Relaxed structures: SrAl2PbO6

In SrAl2PbO6, every Pb atom was replaced by Ti or Hf. Each began in the structure of SrAl2PbO6, and the atoms and the lattice relaxed within its symmetry.

SrAl2TiO6 (P4/mmm), held on the lattice of SrAl2PbO6, relaxed in PBE (VASP):
{"group": "P4/mmm", "cell": {"a": 3.829, "c": 7.613}, "sites": [["Al", "2g", 0, 0, 0.2399], ["O", "1a", 0, 0, 0], ["O", "1b", 0, 0, 0.5], ["O", "4i", 0, 0.5, 0.2134], ["Sr", "1d", 0.5, 0.5, 0.5], ["Ti", "1c", 0.5, 0.5, 0]]}
